Relaxed structures: FeMoO4

In FeMoO4, one Mo atom in 4 was replaced by V, Ta or W. All runs used one cell of 24 atoms, in which the atoms and the lattice relaxed.

FeMoO4 (F-43m), spin-polarized, relaxed in r2SCAN:
{"group": "F-43m", "cell": {"a": 8.479}, "sites": [["Fe", "4a", 0, 0, 0], ["Mo", "4d", 0.25, 0.25, 0.75], ["O", "16e", 0.1289, 0.1289, 0.8711]]}

V substituting for Mo in FeMoO4 (F-43m), 1 in 4, spin-polarized, relaxed in r2SCAN:
{"group": "P-43m", "cell": {"a": 8.406}, "sites": [["Fe", "4e", 0.2561, 0.2561, 0.7439], ["Mo", "3d", 0, 0, 0.5], ["O", "4e", 0.3825, 0.3825, 0.6175], ["O", "12i", 0.1219, 0.1219, 0.622], ["V", "1b", 0.5, 0.5, 0.5]]}

V substituting for Mo in FeMoO4 (F-43m), 1 in 4, spin-polarized, relaxed in PBEsol:
{"group": "P-43m", "cell": {"a": 8.371}, "sites": [["Fe", "4e", 0.2561, 0.2561, 0.7439], ["Mo", "3d", 0, 0, 0.5], ["O", "4e", 0.3819, 0.3819, 0.6181], ["O", "12i", 0.1226, 0.1226, 0.6223], ["V", "1b", 0.5, 0.5, 0.5]]}

Ta substituting for Mo in FeMoO4 (F-43m), 1 in 4, spin-polarized, relaxed in r2SCAN:
{"group": "P-43m", "cell": {"a": 8.494}, "sites": [["Fe", "4e", 0.2494, 0.2494, 0.7506], ["Mo", "3d", 0, 0, 0.5], ["O", "4e", 0.375, 0.375, 0.625], ["O", "12i", 0.1198, 0.1198, 0.623], ["Ta", "1b", 0.5, 0.5, 0.5]]}

Ta substituting for Mo in FeMoO4 (F-43m), 1 in 4, spin-polarized, relaxed in PBEsol:
{"group": "P-43m", "cell": {"a": 8.462}, "sites": [["Fe", "4e", 0.2492, 0.2492, 0.7508], ["Mo", "3d", 0, 0, 0.5], ["O", "4e", 0.3744, 0.3744, 0.6256], ["O", "12i", 0.1204, 0.1204, 0.6231], ["Ta", "1b", 0.5, 0.5, 0.5]]}

W substituting for Mo in FeMoO4 (F-43m), 1 in 4, spin-polarized, relaxed in r2SCAN:
{"group": "P-43m", "cell": {"a": 8.492}, "sites": [["Fe", "4e", 0.248, 0.248, 0.752], ["Mo", "3d", 0, 0, 0.5], ["O", "4e", 0.3792, 0.3792, 0.6208], ["O", "12i", 0.1212, 0.1212, 0.621], ["W", "1b", 0.5, 0.5, 0.5]]}

W substituting for Mo in FeMoO4 (F-43m), 1 in 4, spin-polarized, relaxed in PBEsol:
{"group": "P-43m", "cell": {"a": 8.45}, "sites": [["Fe", "4e", 0.2482, 0.2482, 0.7518], ["Mo", "3d", 0, 0, 0.5], ["O", "4e", 0.3782, 0.3782, 0.6218], ["O", "12i", 0.1216, 0.1216, 0.6217], ["W", "1b", 0.5, 0.5, 0.5]]}
